Relaxed structures from a DFT study of As on O's site in GeO2 (P3121)

They can include metastable forms and reference structures, such as a clean host or a free molecule. Learned potentials proposed many of the starting structures, and made any amorphous part.

A periodic cell (AsGe54O107, charge +1), relaxed in r2SCAN:
162
Lattice="7.4813 -4.3193 -11.3487 0 8.6387 -11.3487 7.4813 4.3193 11.3487" pbc="T T T"
O 8.171 5.634 -18.377
O 8.058 2.56 -17.488
Ge 6.382 2.335 -17.009
O 5.74 3.928 -16.617
O 3.872 5.777 -15.711
O 6.161 1.344 -15.562
O 8.668 5.621 -15.615
Ge 9.7 4.27 -15.16
Ge 4.781 4.355 -15.201
Ge 7.182 0.001 -15.054
O 8.669 2.927 -14.687
O 6.176 7.277 -14.736
O 11.151 7.269 -14.656
O 5.781 4.691 -13.782
O 8.2 0.357 -13.651
O 10.684 4.63 -13.741
Ge 11.341 6.19 -13.269
Ge 6.37 6.275 -13.289
Ge 8.857 1.942 -13.237
O 3.078 6.027 -12.807
O 8.031 6.042 -12.769
O 5.549 1.754 -12.746
O 8.05 2.721 -11.871
O 10.546 6.901 -11.856
O 5.539 7.03 -11.917
Ge 6.366 2.549 -11.397
Ge 8.865 6.713 -11.366
Ge 3.876 6.763 -11.418
Ge 11.354 2.4 -11.348
Ge 8.694 -1.877 -11.246
O 13.104 8.142 -11.09
O 5.662 4.108 -10.961
O 10.735 3.977 -10.874
O 3.163 8.322 -10.934
O 8.248 8.29 -10.879
O 7.944 -0.408 -10.697
O 13.666 5.643 -9.972
O 8.673 5.664 -9.958
O 3.692 5.78 -9.96
O 11.147 1.359 -9.934
O 6.201 1.637 -9.9
O 8.542 -3.055 -9.788
Ge 12.227 8.413 -9.587
Ge 9.725 4.341 -9.47
Ge 4.712 4.414 -9.498
Ge 7.24 8.65 -9.471
Ge 2.306 8.564 -9.427
Ge 7.049 0.226 -9.26
O 8.677 3.028 -8.961
O 3.628 3.119 -8.982
O 6.2 7.317 -8.985
O 11.156 7.198 -8.942
O 1.217 7.298 -8.923
Ge 7.092 -2.898 -8.404
As 5.323 -1.241 -8.387
O 13.557 8.6 -8.4
O 5.751 4.703 -8.1
O 3.354 8.997 -8.101
O 8.249 9.008 -8.064
O 8.306 0.45 -8.04
O 10.727 4.62 -8.039
Ge 3.823 2.077 -7.573
Ge 6.391 6.26 -7.583
Ge 8.911 2.018 -7.535
Ge 1.399 6.199 -7.538
Ge 11.376 6.167 -7.521
O 5.502 1.778 -7.114
O 3.083 5.99 -7.083
O 8.061 6.007 -7.09
O 10.571 1.733 -7.044
O 13.046 5.91 -7.039
O 5.447 -1.279 -6.565
O 10.531 -1.723 -6.174
O 5.568 6.931 -6.17
O 10.556 6.915 -6.15
O 13.059 2.627 -6.116
O 3.008 2.69 -6.137
O 8.031 2.678 -6.149
Ge 8.859 -2.033 -5.713
Ge 3.918 -1.78 -5.748
Ge 6.352 2.418 -5.695
Ge 3.898 6.688 -5.673
Ge 8.871 6.705 -5.683
Ge 1.335 2.414 -5.644
Ge 11.382 2.406 -5.631
O 8.166 -0.467 -5.308
O 3.215 -0.272 -5.181
O 5.66 3.941 -5.162
O 10.737 3.971 -5.158
O 3.238 8.257 -5.218
O 8.235 8.276 -5.211
O 0.686 3.966 -5.132
O 6.171 1.309 -4.335
O 3.673 5.661 -4.254
O 8.668 5.666 -4.27
O 6.18 9.953 -4.278
O 11.155 1.327 -4.25
O 1.14 1.358 -4.24
Ge 7.213 -0.032 -3.884
Ge 2.189 0.024 -3.774
Ge 12.179 -0.027 -3.789
Ge 9.715 4.347 -3.767
Ge 7.22 8.615 -3.803
Ge 4.675 4.308 -3.741
O 8.66 3.021 -3.295
O 6.173 7.291 -3.311
O 11.164 7.402 -3.314
O 8.666 11.606 -3.333
O 3.576 3.043 -3.19
O 13.605 3.008 -3.192
O 8.194 0.354 -2.467
O 13.208 0.334 -2.4
O 5.723 4.669 -2.367
O 10.737 4.742 -2.382
O 8.258 8.97 -2.415
O 3.142 0.396 -2.335
Ge 8.793 1.918 -1.931
Ge 6.358 6.242 -1.901
Ge 11.367 6.321 -1.926
Ge 8.878 10.543 -1.939
Ge 13.765 1.896 -1.833
Ge 3.733 1.964 -1.799
O 5.54 10.185 -1.483
O 10.458 1.645 -1.413
O 3.038 5.994 -1.38
O 8.035 6.007 -1.421
O 0.459 1.65 -1.267
O 5.41 1.716 -1.344
O 7.975 2.598 -0.522
O 5.547 6.94 -0.494
O 10.533 6.965 -0.505
O 8.047 11.207 -0.529
O 12.946 2.493 -0.377
O 2.896 2.607 -0.356
Ge 6.368 10.909 -0.107
Ge 11.242 2.257 0.031
Ge 6.312 2.394 0.011
Ge 8.857 6.726 -0.036
O 5.697 3.965 0.506
O 8.214 8.283 0.47
O 10.706 3.85 0.556
O 11.142 1.127 1.392
O 6.171 1.329 1.411
O 8.659 5.673 1.373
Ge 4.701 4.349 1.912
Ge 9.669 4.346 1.899
Ge 7.213 8.624 1.885
O 3.66 3.01 2.402
O 8.65 3.015 2.413
O 6.164 7.307 2.392
O 5.72 4.695 3.312
O 10.723 4.798 3.26
O 8.242 8.972 3.281
Ge 3.917 1.945 3.785
Ge 8.852 1.935 3.799
Ge 6.359 6.26 3.803
O 5.586 1.709 4.265
O 10.54 1.752 4.268
O 8.04 6.027 4.282
O 8.055 2.635 5.207
Ge 6.381 2.39 5.689
O 5.717 3.947 6.161

A periodic cell (AsGe54O107, charge +3), relaxed in r2SCAN:
162
Lattice="7.4813 -4.3193 -11.3487 0 8.6387 -11.3487 7.4813 4.3193 11.3487" pbc="T T T"
O 7.757 5.976 -18.246
Ge 6.175 5.248 -17.963
O 7.921 2.726 -17.658
Ge 6.335 2.242 -17.102
O 5.746 3.983 -16.643
O 6.193 1.376 -15.602
O 8.614 5.656 -15.568
Ge 7.246 0.034 -15.106
Ge 9.707 4.336 -15.1
Ge 4.64 4.36 -15.116
O 8.672 2.992 -14.647
O 11.138 7.347 -14.629
O 6.122 7.382 -14.631
O 5.772 4.732 -13.846
O 8.281 0.377 -13.733
O 10.726 4.71 -13.719
Ge 6.362 6.297 -13.253
Ge 8.904 1.951 -13.235
Ge 11.358 6.278 -13.232
O 5.602 1.79 -12.902
O 8.038 6.042 -12.803
O 3.068 6.051 -12.795
O 8.064 2.635 -11.84
O 5.545 6.929 -11.833
O 10.526 6.969 -11.834
Ge 6.367 2.417 -11.433
Ge 3.86 6.715 -11.362
Ge 8.846 6.711 -11.378
O 8.08 -0.452 -10.986
O 5.779 3.972 -10.867
O 10.732 3.961 -10.889
O 3.259 8.293 -10.871
O 8.191 8.27 -10.895
O 13.219 8.253 -10.848
Ge 6.503 -0.516 -10.17
O 5.993 1.192 -10.21
O 8.672 -2.965 -9.976
O 3.654 5.63 -9.982
O 8.62 5.63 -10
O 13.673 5.638 -9.956
O 11.191 1.346 -9.949
Ge 4.74 4.343 -9.488
Ge 9.662 4.298 -9.536
Ge 12.184 8.508 -9.456
Ge 2.213 8.643 -9.495
Ge 7.126 8.604 -9.526
O 3.725 2.974 -9.013
O 8.628 2.954 -9.027
O 11.088 7.216 -9.013
O 1.175 7.298 -9.044
O 6.098 7.268 -9.025
O 10.593 4.619 -8.06
O 13.252 8.715 -8.054
O 8.089 8.984 -8.094
O 8.095 0.498 -7.98
O 5.699 4.682 -8.046
O 3.131 9.034 -8.037
Ge 3.821 1.952 -7.603
Ge 11.231 6.178 -7.582
Ge 1.364 6.265 -7.633
Ge 6.317 6.271 -7.579
As 6.575 -0.164 -7.543
Ge 8.89 2.064 -7.546
O 5.574 1.673 -7.084
O 12.902 5.894 -7.074
O 3.008 6.049 -7.069
O 7.988 6.035 -7.084
O 10.516 1.691 -7.043
O 10.377 -1.601 -6.27
O 3.061 2.62 -6.172
O 13.049 2.615 -6.164
O 8.021 2.747 -6.167
O 5.505 7.003 -6.192
O 10.478 6.984 -6.209
O 5.285 -1.981 -6.075
Ge 1.36 2.437 -5.693
Ge 11.377 2.416 -5.667
Ge 3.835 6.787 -5.692
Ge 8.803 6.751 -5.69
Ge 8.807 -1.948 -5.617
Ge 6.369 2.526 -5.635
O 8.018 -0.389 -5.27
O 3.15 -0.345 -5.183
O 0.705 4.004 -5.215
O 5.633 4.045 -5.243
O 10.735 3.996 -5.224
O 3.17 8.348 -5.212
O 8.185 8.323 -5.209
O 1.162 1.43 -4.255
O 6.14 1.397 -4.308
O 3.641 5.748 -4.273
O 8.668 5.682 -4.286
O 11.147 1.403 -4.237
O 10.947 9.876 -4.249
O 6.138 10.013 -4.244
Ge 2.177 0.086 -3.752
Ge 7.165 0.069 -3.764
Ge 4.68 4.426 -3.778
Ge 9.718 4.352 -3.82
Ge 7.192 8.681 -3.789
Ge 12.167 0.058 -3.739
O 11.228 7.233 -3.417
O 8.693 3.005 -3.323
O 3.677 3.057 -3.322
O 6.178 7.331 -3.301
O 8.651 11.68 -3.298
O 13.633 3.082 -3.206
O 8.291 0.389 -2.457
O 3.257 0.431 -2.407
O 5.757 4.72 -2.417
O 10.734 4.669 -2.404
O 8.241 9.029 -2.41
O 13.135 0.454 -2.301
Ge 3.917 1.993 -1.933
Ge 8.892 1.959 -1.92
Ge 13.897 1.967 -1.873
Ge 11.377 6.237 -1.947
Ge 6.399 6.28 -1.899
Ge 8.864 10.595 -1.913
O 5.596 1.745 -1.471
O 0.588 1.633 -1.422
O 10.564 1.66 -1.387
O 3.096 6.026 -1.413
O 8.072 6.015 -1.414
O 5.554 10.358 -1.417
O 10.573 6.962 -0.556
O 8.08 2.617 -0.501
O 3.1 2.672 -0.514
O 5.589 6.963 -0.485
O 8.057 11.281 -0.501
O 13.066 2.682 -0.36
Ge 11.31 2.322 0.048
Ge 1.444 2.37 -0.046
Ge 6.389 2.409 -0.034
Ge 3.917 6.715 -0.005
Ge 8.904 6.723 -0.029
Ge 6.393 11.009 -0.009
O 10.769 3.915 0.528
O 5.765 3.974 0.47
O 8.27 8.28 0.486
O 6.133 1.336 1.345
O 8.748 5.684 1.399
O 11.3 1.351 1.515
Ge 4.744 4.321 1.87
Ge 9.711 4.31 1.895
Ge 7.225 8.614 1.871
O 3.671 3.003 2.337
O 8.644 2.992 2.341
O 6.184 7.286 2.364
O 5.736 4.665 3.297
O 10.813 4.652 3.262
O 8.2 9.005 3.301
Ge 8.688 1.914 3.742
Ge 3.803 1.959 3.75
Ge 6.374 6.235 3.769
O 10.348 1.638 4.278
O 5.439 1.711 4.322
O 8.061 6.027 4.255
O 7.933 2.67 5.143
Ge 11.04 2.339 5.721
Ge 6.279 2.429 5.699
O 5.687 4.009 6.205

A periodic cell (AsGe54O107, atomic moments summing to 0.5 μB), relaxed in r2SCAN:
162
Lattice="7.4813 -4.3193 -11.3487 0 8.6387 -11.3487 7.4813 4.3193 11.3487" pbc="T T T"
O 8.033 5.881 -18.367
O 8.027 2.642 -17.511
Ge 6.363 2.376 -17.001
O 5.709 3.928 -16.502
O 6.172 1.34 -15.583
O 8.698 5.689 -15.577
Ge 7.214 0.011 -15.098
Ge 4.698 4.299 -15.105
Ge 9.734 4.338 -15.145
O 8.713 2.975 -14.714
O 6.11 7.343 -14.604
O 11.172 7.314 -14.642
O 8.238 0.399 -13.712
O 5.718 4.709 -13.721
O 10.735 4.682 -13.73
Ge 8.886 1.975 -13.271
Ge 6.33 6.282 -13.211
Ge 11.354 6.255 -13.239
O 5.561 1.732 -12.697
O 8.006 6.038 -12.737
O 3.052 6.06 -12.736
O 8.072 2.813 -11.948
O 5.523 7.009 -11.819
O 10.525 6.95 -11.845
Ge 8.876 -1.836 -11.353
Ge 6.415 2.588 -11.403
Ge 13.85 6.722 -11.356
Ge 8.852 6.724 -11.348
Ge 3.846 6.787 -11.335
O 8.305 -0.226 -10.927
O 10.763 3.998 -10.866
O 5.684 4.128 -10.948
O 8.237 8.299 -10.859
O 13.207 8.28 -10.854
O 3.195 8.355 -10.87
O 8.665 -2.87 -9.929
O 11.183 1.368 -9.946
O 6.408 1.663 -9.919
O 3.661 5.748 -9.918
O 8.678 5.663 -9.947
O 13.659 5.68 -9.942
Ge 7.308 0.177 -9.508
Ge 4.726 4.411 -9.487
Ge 9.749 4.352 -9.462
Ge 2.201 8.726 -9.454
Ge 7.238 8.671 -9.452
Ge 12.183 8.558 -9.441
As 5.413 -1.035 -8.954
O 8.73 3.012 -8.977
O 3.692 3.068 -9.005
O 11.14 7.224 -8.97
O 6.199 7.341 -8.961
O 1.167 7.386 -8.966
O 8.361 0.4 -8.095
O 5.754 4.716 -8.085
O 3.24 9.048 -8.063
O 10.73 4.659 -8.025
O 13.197 8.816 -8.007
O 8.253 9.028 -8.048
Ge 3.841 2.032 -7.588
Ge 8.926 1.974 -7.565
Ge 1.374 6.309 -7.578
Ge 6.389 6.275 -7.568
Ge 11.365 6.22 -7.531
Ge 6.326 -2.555 -7.441
O 5.502 1.705 -7.094
O 8.058 6.028 -7.068
O 3.047 6.063 -7.09
O 10.588 1.73 -7.048
O 13.031 5.958 -7.038
O 10.513 -1.664 -6.169
O 8.041 2.632 -6.182
O 3.043 2.709 -6.168
O 5.559 6.959 -6.168
O 13.063 2.655 -6.132
O 10.548 6.953 -6.146
O 5.586 -1.991 -5.906
Ge 8.845 -1.947 -5.675
Ge 1.377 2.428 -5.672
Ge 6.365 2.394 -5.708
Ge 3.881 6.738 -5.688
Ge 8.872 6.719 -5.661
Ge 3.861 -1.991 -5.583
Ge 11.389 2.42 -5.639
O 8.163 -0.388 -5.221
O 0.727 3.978 -5.164
O 5.739 3.964 -5.214
O 10.738 3.983 -5.16
O 3.265 8.314 -5.203
O 8.236 8.29 -5.186
O 3.285 -0.384 -5.149
O 6.16 1.337 -4.307
O 1.207 1.351 -4.284
O 3.695 5.671 -4.292
O 8.68 5.665 -4.257
O 6.185 9.991 -4.267
O 11.184 1.355 -4.246
O 11.038 9.881 -4.224
Ge 2.239 0.021 -3.782
Ge 7.174 -0.011 -3.807
Ge 12.212 0.01 -3.769
Ge 4.73 4.333 -3.812
Ge 9.721 4.336 -3.759
Ge 7.227 8.658 -3.784
O 3.687 3.005 -3.314
O 8.662 3.006 -3.304
O 6.176 7.331 -3.308
O 11.16 7.274 -3.26
O 8.667 11.656 -3.293
O 13.643 3.012 -3.247
O 3.227 0.394 -2.368
O 8.2 0.362 -2.418
O 13.229 0.367 -2.366
O 5.738 4.695 -2.406
O 8.236 9.023 -2.379
O 10.737 4.669 -2.349
Ge 8.823 1.925 -1.919
Ge 13.826 1.941 -1.855
Ge 3.875 1.961 -1.901
Ge 11.365 6.237 -1.851
Ge 6.362 6.264 -1.914
Ge 8.864 10.594 -1.895
O 0.54 1.747 -1.366
O 5.545 1.714 -1.408
O 10.493 1.656 -1.428
O 3.066 6.039 -1.403
O 8.041 6.041 -1.433
O 5.548 10.342 -1.404
O 8.029 2.624 -0.503
O 12.949 2.589 -0.458
O 3.069 2.673 -0.503
O 10.525 6.931 -0.46
O 5.562 6.956 -0.5
O 8.039 11.288 -0.494
Ge 11.26 2.321 0.007
Ge 6.358 2.403 0
Ge 3.888 6.738 -0.005
Ge 8.833 6.741 -0.02
O 10.596 3.898 0.465
O 5.743 3.978 0.487
O 8.218 8.312 0.476
O 11.073 1.194 1.37
O 6.184 1.353 1.408
O 8.594 5.683 1.375
Ge 4.74 4.355 1.892
Ge 9.627 4.358 1.876
Ge 7.223 8.672 1.894
O 3.7 3.024 2.381
O 8.635 3.01 2.403
O 6.176 7.349 2.391
O 5.75 4.72 3.295
O 10.602 4.813 3.283
O 8.25 9.05 3.277
Ge 3.876 1.971 3.787
Ge 8.872 1.958 3.802
Ge 6.37 6.289 3.791
O 5.549 1.727 4.279
O 10.56 1.765 4.276
O 8.047 6.056 4.269
O 8.053 2.641 5.208
Ge 6.373 2.411 5.683
O 5.738 3.977 6.172

A periodic cell (AsGe54O107, charge +2, atomic moments summing to 0.8 μB), relaxed in r2SCAN:
162
Lattice="7.4813 -4.3193 -11.3487 0 8.6387 -11.3487 7.4813 4.3193 11.3487" pbc="T T T"
O 5.943 4.639 -19.508
Ge 6.484 5.196 -17.924
O 7.917 2.643 -17.565
Ge 6.286 2.214 -17.052
O 5.593 3.841 -16.596
O 8.597 5.667 -15.796
Ge 9.66 4.371 -15.169
Ge 7.223 -0.016 -15.107
Ge 4.616 4.305 -15.106
O 8.608 3.057 -14.663
O 11.124 7.362 -14.66
O 8.266 0.407 -13.761
O 5.742 4.728 -13.829
O 10.646 4.76 -13.767
Ge 8.866 1.99 -13.27
Ge 6.339 6.298 -13.284
Ge 11.323 6.301 -13.252
O 5.564 1.791 -12.872
O 3.052 6.058 -12.764
O 8.021 6.06 -12.825
O 5.54 6.95 -11.856
O 8.038 2.625 -11.844
O 10.499 6.982 -11.848
Ge 6.354 2.371 -11.397
Ge 11.349 2.426 -11.377
Ge 8.815 6.736 -11.395
Ge 13.834 6.714 -11.379
Ge 3.867 6.726 -11.348
O 8.145 -0.459 -11.052
O 10.671 3.98 -10.903
O 8.184 8.3 -10.892
O 13.175 8.275 -10.888
O 5.781 3.93 -10.824
O 3.277 8.298 -10.823
O 6.029 1.118 -10.19
Ge 6.619 -0.563 -10.143
O 8.676 -2.975 -10.005
O 11.154 1.357 -9.985
O 3.67 5.643 -9.974
O 8.608 5.673 -9.997
O 13.646 5.668 -9.969
Ge 4.725 4.333 -9.469
Ge 9.632 4.327 -9.524
Ge 7.163 8.646 -9.495
Ge 2.217 8.657 -9.46
Ge 12.255 8.604 -9.418
O 3.673 3.003 -8.994
O 8.598 2.996 -8.997
O 1.167 7.333 -8.974
O 6.115 7.322 -8.998
O 11.132 7.338 -8.949
O 3.324 0.378 -8.063
O 10.619 4.671 -8.096
O 8.159 9.007 -8.081
O 8.317 0.406 -8.022
O 5.684 4.717 -8.039
O 3.091 9.109 -7.989
As 6.866 -0.456 -7.557
Ge 3.861 1.986 -7.574
Ge 8.88 2.038 -7.553
Ge 11.255 6.221 -7.587
Ge 1.342 6.26 -7.585
Ge 6.323 6.292 -7.575
O 7.856 -2.053 -7.118
O 5.562 1.828 -7.083
O 10.548 1.77 -7.085
O 12.932 5.922 -7.113
O 7.992 6.037 -7.082
O 3.005 6.054 -7.069
O 10.574 -1.53 -6.21
O 13.058 2.641 -6.153
O 3.044 2.656 -6.166
O 10.486 6.941 -6.173
O 5.508 7.013 -6.182
O 5.461 -2.035 -6.093
O 8.04 2.701 -6.147
Ge 1.367 2.405 -5.692
Ge 11.378 2.44 -5.675
Ge 6.357 2.538 -5.655
Ge 8.809 6.724 -5.674
Ge 3.842 6.768 -5.685
Ge 3.748 -2.008 -5.649
Ge 8.947 -1.736 -5.647
O 3.262 -0.383 -5.2
O 8.194 -0.218 -5.162
O 0.701 3.958 -5.196
O 10.736 4.008 -5.194
O 5.723 4.095 -5.182
O 3.185 8.334 -5.221
O 8.198 8.301 -5.195
O 1.206 1.355 -4.284
O 6.14 1.424 -4.294
O 11.161 1.39 -4.27
O 13.597 5.588 -4.251
O 3.639 5.731 -4.269
O 8.645 5.661 -4.27
O 6.153 10.005 -4.265
O 11.009 9.903 -4.243
Ge 2.255 0.031 -3.795
Ge 12.187 0.053 -3.766
Ge 9.709 4.346 -3.795
Ge 4.703 4.425 -3.769
Ge 7.2 8.674 -3.784
Ge 7.186 0.129 -3.725
O 6.165 -1.241 -3.313
O 3.703 3.044 -3.328
O 8.692 2.994 -3.301
O 6.172 7.335 -3.292
O 11.107 7.262 -3.315
O 8.683 11.671 -3.303
O 13.639 3.018 -3.195
O 3.303 0.403 -2.423
O 8.258 0.415 -2.361
O 5.72 4.738 -2.364
O 10.709 4.659 -2.367
O 8.224 9.036 -2.392
O 13.128 0.415 -2.301
Ge 3.962 1.967 -1.957
Ge 8.899 1.981 -1.873
Ge 11.333 6.231 -1.893
Ge 6.377 6.299 -1.876
Ge 8.858 10.602 -1.908
Ge 13.899 1.92 -1.849
O 5.635 1.745 -1.459
O 3.064 6.077 -1.455
O 0.606 1.602 -1.443
O 10.58 1.697 -1.371
O 8.047 6.039 -1.388
O 5.515 10.355 -1.432
O 3.145 2.631 -0.532
O 8.094 2.661 -0.46
O 10.553 6.938 -0.482
O 5.548 7.001 -0.482
O 8.024 11.292 -0.511
O 13.097 2.671 -0.345
Ge 1.483 2.345 -0.082
Ge 6.4 2.433 -0.015
Ge 8.874 6.728 0.013
Ge 11.33 2.371 0.061
O 5.765 4.002 0.464
O 10.769 3.962 0.527
O 8.238 8.294 0.494
O 6.153 1.369 1.373
O 8.698 5.671 1.419
O 11.298 1.396 1.517
Ge 9.73 4.342 1.92
Ge 4.734 4.362 1.853
Ge 7.194 8.649 1.873
O 3.695 3.014 2.319
O 8.686 3.005 2.372
O 6.16 7.314 2.367
O 5.708 4.702 3.291
O 8.182 9.014 3.297
Ge 3.878 1.997 3.743
Ge 8.793 1.925 3.767
Ge 6.366 6.262 3.771
O 8.046 6.023 4.249
O 10.453 1.643 4.274
O 5.521 1.718 4.284
O 8.004 2.658 5.166
Ge 6.341 2.426 5.686
O 5.745 4.003 6.205

A periodic cell (AsGe54O107, charge +5), relaxed in r2SCAN:
162
Lattice="7.4813 -4.3193 -11.3487 0 8.6387 -11.3487 7.4813 4.3193 11.3487" pbc="T T T"
O 5.939 4.505 -19.397
O 8.007 5.83 -18.134
Ge 6.338 5.382 -17.964
O 8.051 2.674 -17.535
Ge 6.399 2.342 -17.097
O 5.853 4.073 -16.614
O 6.179 1.395 -15.619
O 3.645 5.618 -15.612
O 8.714 5.61 -15.465
Ge 7.162 0.026 -15.139
Ge 9.748 4.237 -15.082
Ge 4.758 4.396 -15.085
O 6.204 7.249 -14.689
O 11.109 7.18 -14.651
O 8.669 2.874 -14.638
O 10.727 4.56 -13.654
O 5.781 4.688 -13.695
O 7.711 0.509 -13.4
Ge 11.343 6.16 -13.21
Ge 6.364 6.312 -13.2
Ge 8.793 2.036 -13.116
O 3.047 6.035 -12.755
O 8.006 6.01 -12.682
O 5.498 1.631 -12.532
O 5.495 7.049 -11.858
Ge 6.527 0.128 -11.81
O 7.915 2.824 -11.794
O 10.542 6.933 -11.84
Ge 3.807 6.856 -11.392
Ge 8.814 -2.002 -11.336
Ge 11.346 2.349 -11.3
Ge 6.261 2.768 -11.252
Ge 8.868 6.764 -11.334
O 7.883 -0.53 -10.907
O 10.684 3.932 -10.905
O 8.252 8.344 -10.872
O 13.252 8.298 -10.883
O 3.158 8.419 -10.912
O 5.58 4.249 -10.782
O 6.162 1.214 -10.237
O 8.63 -2.925 -9.868
O 11.179 1.349 -9.862
O 8.675 5.713 -9.927
O 13.649 5.69 -9.919
O 3.564 5.893 -9.905
Ge 9.728 4.382 -9.497
Ge 7.197 8.668 -9.487
Ge 2.211 8.685 -9.438
Ge 12.334 8.66 -9.433
Ge 4.578 4.613 -9.318
O 3.677 3.122 -8.998
O 8.663 3.057 -8.982
O 1.169 7.347 -8.974
O 6.201 7.301 -8.992
O 11.145 7.46 -8.952
As 6.365 0.321 -8.421
O 3.349 0.44 -8.146
O 10.744 4.738 -8.101
O 8.197 9.006 -8.068
O 7.982 0.598 -8.018
O 5.704 4.771 -7.992
O 3.224 9.006 -8.033
Ge 3.753 2.059 -7.611
Ge 8.925 2.077 -7.558
Ge 1.423 6.288 -7.595
Ge 11.32 6.319 -7.603
Ge 6.424 6.334 -7.533
O 5.585 1.738 -7.283
O 10.539 1.644 -7.076
O 3.081 6.002 -7.079
O 12.996 6.031 -7.099
O 8.076 6.006 -7.036
O 5.457 -1.807 -6.166
O 10.569 -1.692 -6.158
O 8.06 2.737 -6.166
O 10.571 6.991 -6.156
O 3.105 2.644 -6.105
O 13.071 2.599 -6.146
O 5.577 7.011 -6.142
Ge 3.748 -1.919 -5.654
Ge 11.401 2.324 -5.672
Ge 6.42 2.413 -5.679
Ge 3.91 6.717 -5.679
Ge 1.412 2.432 -5.588
Ge 8.899 6.73 -5.648
Ge 8.973 -1.99 -5.522
O 5.638 3.9 -5.253
O 8.299 -0.406 -5.15
O 3.208 -0.33 -5.175
O 10.755 3.9 -5.22
O 3.202 8.254 -5.187
O 8.254 8.287 -5.168
O 0.916 4.039 -4.98
O 6.133 1.208 -4.448
O 11.154 1.286 -4.264
O 3.699 5.667 -4.272
O 6.193 9.967 -4.255
O 1.177 1.364 -4.209
O 8.775 5.67 -4.232
Ge 12.113 -0.121 -3.819
Ge 7.23 -0.028 -3.799
Ge 4.698 4.307 -3.79
Ge 9.741 4.263 -3.83
Ge 7.219 8.623 -3.773
Ge 2.212 0.009 -3.739
O 13.658 2.957 -3.379
O 11.397 7.225 -3.366
O 8.715 2.936 -3.311
O 3.631 3 -3.294
O 6.184 7.28 -3.31
O 8.662 11.62 -3.302
O 3.235 0.376 -2.352
O 8.15 0.379 -2.351
O 5.761 4.643 -2.426
O 10.805 4.615 -2.424
O 8.25 8.972 -2.376
O 13.054 0.314 -2.345
Ge 13.88 1.795 -2.074
Ge 8.83 1.925 -1.866
Ge 3.84 1.961 -1.874
Ge 6.358 6.221 -1.913
Ge 11.262 6.219 -1.931
Ge 8.841 10.554 -1.896
O 0.499 1.601 -1.398
O 5.519 1.752 -1.41
O 8.03 6.007 -1.384
O 5.547 10.31 -1.399
O 10.51 1.639 -1.308
O 2.893 5.881 -1.246
O 12.991 2.935 -0.77
O 2.948 2.701 -0.526
O 8.032 2.678 -0.494
O 5.496 6.902 -0.532
O 10.512 6.975 -0.55
O 8.036 11.274 -0.503
Ge 6.348 2.433 -0.004
Ge 11.308 2.448 0.008
Ge 8.819 6.763 -0.008
Ge 6.37 11.018 -0.007
O 5.717 3.998 0.487
O 10.783 4.049 0.475
O 8.238 8.331 0.511
O 6.16 1.366 1.39
O 8.712 5.723 1.425
O 11.647 1.611 1.504
Ge 4.76 4.33 1.935
Ge 9.706 4.358 1.871
Ge 7.214 8.681 1.918
O 8.765 2.963 2.33
O 3.709 3 2.406
O 6.207 7.319 2.389
O 5.819 4.683 3.311
O 8.214 9.045 3.338
Ge 3.91 1.918 3.785
Ge 8.822 1.925 3.771
Ge 6.424 6.263 3.784
O 5.575 1.668 4.277
O 10.495 1.675 4.28
O 8.114 6.135 4.31
O 8.039 2.675 5.158
Ge 6.383 2.367 5.682
O 5.736 3.929 6.193
